Crystal record: PdAgCu (I4mm)

This crystal was modelled from PdAgIn (I4mm; itself made from Ag by substitution) by replacing In by Cu.

r2SCAN: meta-GGA DFT, gave the structure
PBEsol: plane-wave DFT, relaxed for itself

Computing times, on virtual CPUs of a shared Intel Xeon (Granite Rapids) server
Method | k-points | One run
r2SCAN | 12×12×12 | 2 min on 1 CPU
PBEsol | 12×12×12 | 84 s on 1 CPU
r2SCAN (second run) | 12×12×12 | 78 s on 1 CPU
One run is the wall time to compute the 3-atom cell from scratch, at fixed geometry with those k-points, plus any analysis of its bands, orbitals and charges, which differs between methods.

The cell's proportions changed by 39% as it relaxed. The plasma energy is the unscreened one, from the bands' slopes on the Fermi surface, which was sampled on a fine grid of its own, and not on the k-mesh. It is not the plasmon's energy, which is shifted by transitions between bands. Among metals that have been measured, Drude fits to optical data mostly come within 10% of such values for simple and noble metals. They are up to about 40% lower for transition metals and their compounds, and lower still for strongly correlated ones. The mean over directions is a root mean square. The product ρλ of resistivity and mean free path follows from the Fermi surface alone, which was sampled on a fine grid of its own, and not on the k-mesh. It assumes one mean free path λ for all electrons, and gives neither ρ nor λ by itself. The smaller it is, the less resistivity a thin film's or wire's surfaces add. As a guide to real films it is rough: among metals that have been measured, fits to resistivity against thickness match it for some, and are larger for most, at times tenfold. The mean over directions is a harmonic one.

Tetragonal, I4mm (No. 107), with a = 2.886 Å, c = 10.464 Å
Pd 2a (0, 0, 0.0125)
Ag 2a (0, 0, 0.3258)
Cu 2a (0, 0, 0.6618)

Formation energy (eV/atom): r2SCAN gives −0.052, PBEsol gives −0.040
Volume per atom (Å³): r2SCAN gives 14.52, PBEsol gives 14.16
Drude plasma energy (mean over directions), in eV: r2SCAN gives 6.69, PBEsol gives 6.63
Resistivity times mean free path, ρλ (mean over directions), in 10⁻¹⁶ Ω m²: r2SCAN gives 10.56, PBEsol gives 9.61

It has no band gap in r2SCAN.

At 0 K, PBEsol finds no imaginary vibration in a supercell of 81 atoms.